Relaxed structures: In2AlBAs4

In In2AlBAs4, a fraction x of the As atoms was replaced by Sb. Every composition used one cell of 16 atoms with 8 of these sites, and the atoms and the lattice relaxed.

In4Al2B2SbAs7 (Cm), relaxed in PBEsol (VASP):
{"group": "Cm", "cell": {"a": 14.142, "b": 8.001, "c": 8.072, "beta": 124.56}, "sites": [["Al", "2a", 0.246, 0.5, 0.0104], ["Al", "2a", 0.2496, 0, 0.998], ["As", "2a", 0.3523, 0, 0.8256], ["As", "2a", 0.353, 0, 0.3745], ["As", "2a", 0.3547, 0.5, 0.3799], ["As", "4b", 0.1339, 0.2494, 0.882], ["As", "4b", 0.1532, 0.2533, 0.4026], ["B", "2a", 0.2504, 0.5, 0.4926], ["B", "2a", 0.2551, 0, 0.5026], ["In", "4b", 0.0051, 0.2605, 0.0092], ["In", "4b", 0.4993, 0.2483, 0.496], ["Sb", "2a", 0.3558, 0.5, 0.8369]]}

In4Al2B2Sb5As3 (Imm2), unstable to distortion according to a learned potential, relaxed in PBEsol (VASP):
{"group": "Imm2", "cell": {"a": 8.299, "b": 8.45, "c": 12.079}, "sites": [["Al", "4c", 0.2368, 0.5, 0.5054], ["As", "2a", 0, 0, 0.5977], ["As", "2b", 0, 0.5, 0.0948], ["As", "2b", 0, 0.5, 0.6225], ["B", "4c", 0.2436, 0, 0.5019], ["In", "4d", 0, 0.2436, 0.7418], ["In", "4d", 0, 0.2678, 0.2431], ["Sb", "2a", 0, 0, 0.1196], ["Sb", "8e", 0.2484, 0.2288, 0.3953]]}

In4Al2B2Sb7As (Imm2), relaxed in PBEsol (VASP):
{"group": "Imm2", "cell": {"a": 8.482, "b": 8.568, "c": 12.307}, "sites": [["Al", "4c", 0.2469, 0, 0.9982], ["As", "2b", 0, 0.5, 0.0974], ["B", "4c", 0.2392, 0.5, 0.0008], ["In", "4d", 0, 0.2456, 0.7492], ["In", "4d", 0, 0.2649, 0.2463], ["Sb", "2a", 0, 0, 0.122], ["Sb", "2a", 0, 0, 0.5986], ["Sb", "2b", 0, 0.5, 0.6163], ["Sb", "8e", 0.2487, 0.2734, 0.8942]]}
